Relaxed structures: Mg2Ti4CN

In Mg2Ti4CN, every Ti atom was replaced by V or Hf. Each began in the structure of Mg2Ti4CN, and the atoms and the lattice relaxed within its symmetry.

Mg2Ti4CN (P-3m1), relaxed in optB86b-vdW (VASP):
{"group": "P-3m1", "cell": {"a": 3.071, "c": 14.62}, "sites": [["C", "1a", 0, 0, 0], ["Mg", "2d", "1/3", "2/3", 0.2527], ["N", "1b", 0, 0, 0.5], ["Ti", "2d", "1/3", "2/3", 0.5743], ["Ti", "2d", "1/3", "2/3", 0.9228]]}

Mg2Ti4CN (P-3m1), relaxed in SCAN (VASP):
{"group": "P-3m1", "cell": {"a": 3.073, "c": 14.63}, "sites": [["C", "1a", 0, 0, 0], ["Mg", "2d", "1/3", "2/3", 0.2526], ["N", "1b", 0, 0, 0.5], ["Ti", "2d", "1/3", "2/3", 0.5744], ["Ti", "2d", "1/3", "2/3", 0.9231]]}

Mg2Ti4CN (P-3m1), relaxed in mBEEF (VASP):
{"group": "P-3m1", "cell": {"a": 3.068, "c": 14.59}, "sites": [["C", "1a", 0, 0, 0], ["Mg", "2d", "1/3", "2/3", 0.2527], ["N", "1b", 0, 0, 0.5], ["Ti", "2d", "1/3", "2/3", 0.5747], ["Ti", "2d", "1/3", "2/3", 0.9228]]}

Mg2Ti4CN (P-3m1), relaxed in HSE12s (our DFT code):
{"group": "P-3m1", "cell": {"a": 3.049, "c": 14.637}, "sites": [["C", "1a", 0, 0, 0], ["Mg", "2d", "1/3", "2/3", 0.2526], ["N", "1b", 0, 0, 0.5], ["Ti", "2d", "1/3", "2/3", 0.5738], ["Ti", "2d", "1/3", "2/3", 0.9235]]}

Mg2Ti4CN (P-3m1), relaxed in rev-vdW-DF2 (CP2K):
{"group": "P-3m1", "cell": {"a": 3.081, "c": 14.682}, "sites": [["C", "1a", 0, 0, 0], ["Mg", "2d", "1/3", "2/3", 0.2529], ["N", "1b", 0, 0, 0.5], ["Ti", "2d", "1/3", "2/3", 0.5738], ["Ti", "2d", "1/3", "2/3", 0.9233]]}

Mg2V4CN (P-3m1), relaxed in PBEsol (our DFT code):
{"group": "P-3m1", "cell": {"a": 2.924, "c": 13.836}, "sites": [["C", "1a", 0, 0, 0], ["Mg", "2d", "1/3", "2/3", 0.2523], ["N", "1b", 0, 0, 0.5], ["V", "2d", "1/3", "2/3", 0.5745], ["V", "2d", "1/3", "2/3", 0.923]]}

Mg2V4CN (P-3m1), relaxed in optB86b-vdW (VASP):
{"group": "P-3m1", "cell": {"a": 2.937, "c": 13.877}, "sites": [["C", "1a", 0, 0, 0], ["Mg", "2d", "1/3", "2/3", 0.2523], ["N", "1b", 0, 0, 0.5], ["V", "2d", "1/3", "2/3", 0.5754], ["V", "2d", "1/3", "2/3", 0.9223]]}

Mg2V4CN (P-3m1), relaxed in SCAN (VASP):
{"group": "P-3m1", "cell": {"a": 2.926, "c": 13.902}, "sites": [["C", "1a", 0, 0, 0], ["Mg", "2d", "1/3", "2/3", 0.2526], ["N", "1b", 0, 0, 0.5], ["V", "2d", "1/3", "2/3", 0.5756], ["V", "2d", "1/3", "2/3", 0.9219]]}

Mg2V4CN (P-3m1), relaxed in mBEEF (VASP):
{"group": "P-3m1", "cell": {"a": 2.924, "c": 13.896}, "sites": [["C", "1a", 0, 0, 0], ["Mg", "2d", "1/3", "2/3", 0.252], ["N", "1b", 0, 0, 0.5], ["V", "2d", "1/3", "2/3", 0.5767], ["V", "2d", "1/3", "2/3", 0.9222]]}

Mg2V4CN (P-3m1), relaxed in HSE06 (our DFT code):
{"group": "P-3m1", "cell": {"a": 2.911, "c": 13.875}, "sites": [["C", "1a", 0, 0, 0], ["Mg", "2d", "1/3", "2/3", 0.2533], ["N", "1b", 0, 0, 0.5], ["V", "2d", "1/3", "2/3", 0.5745], ["V", "2d", "1/3", "2/3", 0.9232]]}

Mg2V4CN (P-3m1), relaxed in HSE12s (our DFT code):
{"group": "P-3m1", "cell": {"a": 2.894, "c": 13.865}, "sites": [["C", "1a", 0, 0, 0], ["Mg", "2d", "1/3", "2/3", 0.2536], ["N", "1b", 0, 0, 0.5], ["V", "2d", "1/3", "2/3", 0.5744], ["V", "2d", "1/3", "2/3", 0.9228]]}

Mg2Hf4CN (P-3m1), relaxed in optB86b-vdW (VASP):
{"group": "P-3m1", "cell": {"a": 3.256, "c": 15.314}, "sites": [["C", "1a", 0, 0, 0], ["Hf", "2d", "1/3", "2/3", 0.5789], ["Hf", "2d", "1/3", "2/3", 0.9191], ["Mg", "2d", "1/3", "2/3", 0.2526], ["N", "1b", 0, 0, 0.5]]}

Mg2Hf4CN (P-3m1), relaxed in SCAN (VASP):
{"group": "P-3m1", "cell": {"a": 3.244, "c": 15.267}, "sites": [["C", "1a", 0, 0, 0], ["Hf", "2d", "1/3", "2/3", 0.5782], ["Hf", "2d", "1/3", "2/3", 0.9198], ["Mg", "2d", "1/3", "2/3", 0.2527], ["N", "1b", 0, 0, 0.5]]}

Mg2Hf4CN (P-3m1), relaxed in mBEEF (VASP):
{"group": "P-3m1", "cell": {"a": 3.241, "c": 15.267}, "sites": [["C", "1a", 0, 0, 0], ["Hf", "2d", "1/3", "2/3", 0.5778], ["Hf", "2d", "1/3", "2/3", 0.92], ["Mg", "2d", "1/3", "2/3", 0.253], ["N", "1b", 0, 0, 0.5]]}

Mg2Hf4CN (P-3m1), relaxed in HSE06 (our DFT code):
{"group": "P-3m1", "cell": {"a": 3.267, "c": 15.39}, "sites": [["C", "1a", 0, 0, 0], ["Hf", "2d", "1/3", "2/3", 0.5784], ["Hf", "2d", "1/3", "2/3", 0.9199], ["Mg", "2d", "1/3", "2/3", 0.2525], ["N", "1b", 0, 0, 0.5]]}

Mg2Hf4CN (P-3m1), relaxed in HSE12s (our DFT code):
{"group": "P-3m1", "cell": {"a": 3.267, "c": 15.404}, "sites": [["C", "1a", 0, 0, 0], ["Hf", "2d", "1/3", "2/3", 0.5783], ["Hf", "2d", "1/3", "2/3", 0.92], ["Mg", "2d", "1/3", "2/3", 0.2526], ["N", "1b", 0, 0, 0.5]]}

Mg2Hf4CN (P-3m1), relaxed in rev-vdW-DF2 (CP2K):
{"group": "P-3m1", "cell": {"a": 3.265, "c": 15.385}, "sites": [["C", "1a", 0, 0, 0], ["Hf", "2d", "1/3", "2/3", 0.5784], ["Hf", "2d", "1/3", "2/3", 0.9202], ["Mg", "2d", "1/3", "2/3", 0.2503], ["N", "1b", 0, 0, 0.5]]}

Mg2Hf4CN (P-3m1), held on the lattice of Mg2Ti4CN, relaxed in r2SCAN (our DFT code):
{"group": "P-3m1", "cell": {"a": 3.074, "c": 14.7}, "sites": [["C", "1a", 0, 0, 0], ["Hf", "2d", "1/3", "2/3", 0.585], ["Hf", "2d", "1/3", "2/3", 0.9142], ["Mg", "2d", "1/3", "2/3", 0.2517], ["N", "1b", 0, 0, 0.5]]}

Mg2Hf4CN (P-3m1), held on the lattice of Mg2Ti4CN, relaxed in PBEsol (our DFT code):
{"group": "P-3m1", "cell": {"a": 3.057, "c": 14.587}, "sites": [["C", "1a", 0, 0, 0], ["Hf", "2d", "1/3", "2/3", 0.585], ["Hf", "2d", "1/3", "2/3", 0.9138], ["Mg", "2d", "1/3", "2/3", 0.2518], ["N", "1b", 0, 0, 0.5]]}

Mg2Hf4CN (P-3m1), held on the lattice of Mg2Ti4CN, relaxed in optB86b-vdW (VASP):
{"group": "P-3m1", "cell": {"a": 3.071, "c": 14.619}, "sites": [["C", "1a", 0, 0, 0], ["Hf", "2d", "1/3", "2/3", 0.5854], ["Hf", "2d", "1/3", "2/3", 0.9134], ["Mg", "2d", "1/3", "2/3", 0.2519], ["N", "1b", 0, 0, 0.5]]}

Mg2Hf4CN (P-3m1), held on the lattice of Mg2Ti4CN, relaxed in SCAN (VASP):
{"group": "P-3m1", "cell": {"a": 3.073, "c": 14.631}, "sites": [["C", "1a", 0, 0, 0], ["Hf", "2d", "1/3", "2/3", 0.5844], ["Hf", "2d", "1/3", "2/3", 0.9146], ["Mg", "2d", "1/3", "2/3", 0.2519], ["N", "1b", 0, 0, 0.5]]}

Mg2Hf4CN (P-3m1), held on the lattice of Mg2Ti4CN, relaxed in mBEEF (VASP):
{"group": "P-3m1", "cell": {"a": 3.068, "c": 14.587}, "sites": [["C", "1a", 0, 0, 0], ["Hf", "2d", "1/3", "2/3", 0.5842], ["Hf", "2d", "1/3", "2/3", 0.9146], ["Mg", "2d", "1/3", "2/3", 0.252], ["N", "1b", 0, 0, 0.5]]}

Mg2Hf4CN (P-3m1), held on the lattice of Mg2Ti4CN, relaxed in HSE06 (our DFT code):
{"group": "P-3m1", "cell": {"a": 3.058, "c": 14.651}, "sites": [["C", "1a", 0, 0, 0], ["Hf", "2d", "1/3", "2/3", 0.5849], ["Hf", "2d", "1/3", "2/3", 0.9142], ["Mg", "2d", "1/3", "2/3", 0.2516], ["N", "1b", 0, 0, 0.5]]}

Mg2Hf4CN (P-3m1), held on the lattice of Mg2Ti4CN, relaxed in HSE12s (our DFT code):
{"group": "P-3m1", "cell": {"a": 3.049, "c": 14.637}, "sites": [["C", "1a", 0, 0, 0], ["Hf", "2d", "1/3", "2/3", 0.585], ["Hf", "2d", "1/3", "2/3", 0.914], ["Mg", "2d", "1/3", "2/3", 0.2517], ["N", "1b", 0, 0, 0.5]]}
